Relaxed structures: MoAs

Films of MoAs with (110) faces were cut to different thicknesses. Each has the bulk's composition, and bare surfaces. The in-plane lattice was held at the bulk's, and all atoms relaxed.

The (110) surface of MoAs (I41md), 4.7 Å film, relaxed in PBEsol (VASP):
8
Lattice="4.7043 0 0 -2.3522 5.7504 0 0 0 16.5283" pbc="T T F"
As 2.507 0.961 6.314
As 0.969 3.847 6.945
Mo 0.179 0.075 7.281
Mo 3.402 2.776 7.847
Mo -0.127 5.651 8.681
Mo 1.355 2.951 9.248
As -0.207 0.972 9.583
As -1.021 3.836 10.214

The (110) surface of MoAs (I41md), 5.9 Å film, relaxed in PBEsol (VASP):
10
Lattice="4.7043 0 0 -2.3522 5.7504 0 0 0 17.7043" pbc="T T F"
As 2.64 0.966 6.458
Mo -2.078 5.493 6.848
As 0.94 3.748 7.258
Mo 3.332 3.129 7.87
Mo 2.352 0.007 8.852
As 0 1.095 8.852
Mo 1.372 3.129 9.834
As -0.94 3.748 10.446
Mo 2.078 5.493 10.856
As 2.064 0.966 11.246

The (110) surface of MoAs (I41md), 7.1 Å film, relaxed in PBEsol (VASP):
12
Lattice="4.7043 0 0 -2.3522 5.7504 0 0 0 18.8804" pbc="T T F"
As 2.355 0.96 6.438
Mo 4.681 0.032 6.758
As 1.14 3.727 7.368
Mo 3.503 2.835 7.724
Mo 2.403 0.057 8.885
As 0.031 1.004 8.928
Mo 1.227 2.932 9.995
As -1.145 3.88 9.953
Mo 2.327 5.71 11.156
As 2.316 0.852 11.513
Mo 3.505 2.907 12.122
As 1.179 3.835 12.443

The (110) surface of MoAs (I41md), 8.2 Å film, relaxed in PBEsol (VASP):
14
Lattice="4.7043 0 0 -2.3522 5.7504 0 0 0 20.0565" pbc="T T F"
As 2.432 0.978 6.418
Mo 0.063 0.039 6.782
As 1.205 3.717 7.369
Mo -1.128 2.845 7.762
Mo 0.075 5.699 8.801
As 0.042 0.99 8.966
Mo 1.176 3.038 10.028
As -1.176 3.861 10.028
As 2.311 0.99 11.09
Mo 2.278 5.699 11.256
Mo 3.481 2.845 12.295
As 1.147 3.717 12.687
Mo 2.289 0.039 13.275
As -0.08 0.978 13.638
